Relaxed structures: SiGe

One point defect at a time was put into SiGe: Ge vacancy (site 2 of 4); Ge interstitial; H interstitial. The perfect cell has 32 atoms. Its lattice was held, and the atoms relaxed.

A neutral Ge vacancy (site 2 of 4) in SiGe (P3m1), 32-atom cell, relaxed in PBEsol (GPAW):
{"group": "P3m1", "cell": {"a": 7.845, "c": 12.854}, "sites": [["Ge", "1a", 0, 0, 0.1733], ["Ge", "1b", "1/3", "2/3", 0.5916], ["Ge", "1c", "2/3", "1/3", 0.6554], ["Ge", "3d", 0.0013, 0.5006, 0.1545], ["Ge", "3d", 0.1653, 0.3307, 0.6598], ["Ge", "3d", 0.3292, 0.1646, 0.5829], ["Ge", "3d", 0.5021, 0.0043, 0.3476], ["Si", "1b", "1/3", "2/3", 0.0898], ["Si", "1b", "1/3", "2/3", 0.4043], ["Si", "1b", "1/3", "2/3", 0.9065], ["Si", "1c", "2/3", "1/3", 0.8507], ["Si", "3d", 0.166, 0.3321, 0.8491], ["Si", "3d", 0.2989, 0.1495, 0.3937], ["Si", "3d", 0.3289, 0.1644, 0.0964], ["Si", "3d", 0.3307, 0.1654, 0.9106]]}

A neutral Ge interstitial in SiGe (P3m1), 32-atom cell, spin-polarized, relaxed in PBEsol (GPAW):
{"group": "P3m1", "cell": {"a": 7.845, "c": 12.854}, "sites": [["Ge", "1a", 0, 0, 0.2432], ["Ge", "1a", 0, 0, 0.661], ["Ge", "1b", "1/3", "2/3", 0.1527], ["Ge", "1b", "1/3", "2/3", 0.3437], ["Ge", "1c", "2/3", "1/3", 0.6064], ["Ge", "3d", 0.0072, 0.5036, 0.6612], ["Ge", "3d", 0.1656, 0.3312, 0.5907], ["Ge", "3d", 0.3483, 0.1741, 0.346], ["Ge", "3d", 0.3502, 0.1751, 0.1491], ["Si", "1a", 0, 0, 0.8496], ["Si", "1c", "2/3", "1/3", 0.0729], ["Si", "1c", "2/3", "1/3", 0.422], ["Si", "1c", "2/3", "1/3", 0.8929], ["Si", "3d", 0.0055, 0.5027, 0.8495], ["Si", "3d", 0.1657, 0.3314, 0.9091], ["Si", "3d", 0.1668, 0.3336, 0.0922], ["Si", "3d", 0.1668, 0.3336, 0.4036]]}

A neutral H interstitial in SiGe (P3m1), 32-atom cell, relaxed in PBEsol (GPAW):
33
Lattice="3.9224 -6.7937 0 3.9224 6.7937 0 0 0 12.8544" pbc="T T T"
Si 5.863 -3.403 1.131
Si 3.919 -0.04 1.126
Si 7.823 -0.019 1.18
Si 5.862 3.362 1.155
Ge 3.9 -2.294 1.935
Ge 1.976 1.124 1.863
Ge 3.907 4.504 1.926
Ge 5.852 1.103 1.951
Ge 2.314 1.338 4.279
Ge 3.904 -2.347 4.405
Ge 5.723 1.099 4.419
Ge 3.975 4.512 4.39
H 0.744 0.883 4.801
Si 5.922 -3.312 5.261
Si 7.519 -0.152 5.346
Si 3.864 -0.124 5.291
Si 5.871 3.338 5.255
Ge 5.861 -3.432 7.648
Ge 5.85 3.362 7.643
Ge 3.876 -0.039 7.675
Ge 7.786 -0.042 7.703
Ge 3.889 -4.555 8.508
Ge 1.915 -1.176 8.525
Ge 5.829 -1.181 8.547
Ge 3.895 2.232 8.514
Si 3.907 -4.551 10.932
Si 1.926 -1.165 10.946
Si 3.896 2.23 10.933
Si 5.869 -1.151 10.957
Si 3.897 -0.034 11.648
Si 5.868 -3.416 11.652
Si 7.831 -0.011 11.684
Si 5.86 3.36 11.665
